Relaxed structures: Ta3CN2

In Ta3CN2, one N atom in 8 was replaced by B or O. All runs used one cell of 24 atoms, in which the atoms and the lattice relaxed.

Ta3CN2 (R32), relaxed in PBE (VASP):
{"group": "R32", "cell": {"a": 5.171, "c": 8.658}, "sites": [["C", "3b", 0, 0, 0.5], ["N", "6c", 0, 0, 0.167], ["Ta", "9d", 0, 0.6664, 0]]}

B substituting for N in Ta3CN2 (R32), 1 in 8, relaxed in PBE (VASP):
{"group": "R3", "cell": {"a": 10.411, "c": 8.667}, "sites": [["B", "3a", 0, 0, 0.1674], ["C", "3a", 0, 0, 0.5006], ["C", "9b", 0.0016, 0.5005, 0.4993], ["N", "3a", 0, 0, 0.8305], ["N", "9b", 0.1643, 0.8307, 0.5001], ["N", "9b", 0.1673, 0.8323, 0.1678], ["Ta", "9b", 0.0003, 0.1648, 0.6663], ["Ta", "9b", 0.0004, 0.6661, 0.6669], ["Ta", "9b", 0.0011, 0.169, 0.3331], ["Ta", "9b", 0.1664, 0.4985, 0.667]]}

O substituting for N in Ta3CN2 (R32), 1 in 8, relaxed in PBE (VASP):
{"group": "R3", "cell": {"a": 10.329, "c": 8.694}, "sites": [["C", "3a", 0, 0, 0.4992], ["C", "9b", 0.1672, 0.335, 0.8334], ["N", "3a", 0, 0, 0.8334], ["N", "9b", 0.0012, 0.5, 0.8327], ["N", "9b", 0.1662, 0.3334, 0.5005], ["O", "3a", 0, 0, 0.167], ["Ta", "9b", 0.0001, 0.667, 0], ["Ta", "9b", 0.0003, 0.1668, 0.6668], ["Ta", "9b", 0.0005, 0.169, 0.9977], ["Ta", "9b", 0.1648, 0.498, 0.0023]]}
